Li2SiTe3 (Imm2)

This crystal was built from Cu2GeTe3 (Imm2) by replacing Cu by Li, then replacing Ge by Si.

Method
The geometry is from HSE06 (VASP, 520 eV cutoff) under symmetry constraints. Values from r2SCAN (VASP), the machine-learned potential PET-OMAD-S+D3(BJ) and TM (VASP) follow a separate relaxation.

Computing times, on virtual CPUs of a shared Intel Xeon server
Method | k-points | One run
HSE06 (VASP) | 4×4×4 | 8.3 min on 4 CPUs
r2SCAN (VASP) | 6×6×6 | 3 min on 1 CPU
TM (VASP) | 6×6×6 | 17 min on 1 CPU
PET-OMAD-S+D3(BJ) | n/a | under 1 s on 1 CPU
One run is the wall time to compute the 6-atom cell from scratch, at fixed geometry with those k-points, plus any analysis of its bands, orbitals and charges, which differs between methods. Semilocal runs correct the energies, forces and stresses of HSE06 (VASP) for a coarse k-mesh, and a single run's time leaves them out.

Spin-orbit coupling is left out of the properties listed below, though the crystal holds Te. TM is Tao and Mo's meta-GGA, which comes from an expansion of the density matrix. TM typically makes a semiconductor's gap 1.0 eV too narrow. The HSE06 k-mesh is coarse, which can put its gap about 0.05 eV off.

Structure
The crystal is orthorhombic (Imm2). Its primitive cell in fractional coordinates:
a, b, c = 4.171, 6.459, 7.567 Å; α, β, γ = 64.74°, 106°, 90°
Li 0.3354 0.6665 0.6708
Li 0.6646 0.3372 0.3292
Si 0 0.038 0
Te 0.5 0.7885 0
Te 0.1602 0.0781 0.3205
Te 0.8398 0.3986 0.6795

Li has 4 Te at 2.69 to 2.83 Å; Si has 4 Te at 2.46 to 2.64 Å.

Properties
Property | HSE06 | r2SCAN | PET-OMAD-S+D3(BJ) | TM
Band gap (eV) | 0.87 | 0.43 | n/a | 0.30
Formation energy (eV/atom) | −0.612 | −0.627 | −0.441 | −0.515
Volume per atom (Å³) | 29.26 | 29.50 | 26.98 | 28.48
Harmonic-mean electron mass (m_e) | n/a | 0.320 | n/a | 0.309
Harmonic-mean hole mass (m_e) | n/a | 0.72 | n/a | 0.71
Highest TO phonon at Γ (cm⁻¹) | n/a | n/a | 405 | n/a

In HSE06 the gap is indirect; the valence edge is mainly Te p.

Stability
At 0 K, PBEsol in the program VASP finds a vibration that is very soft or unstable, though local-orbital vdW-DF-C09 in the program SIESTA finds no imaginary vibration at the zone centre.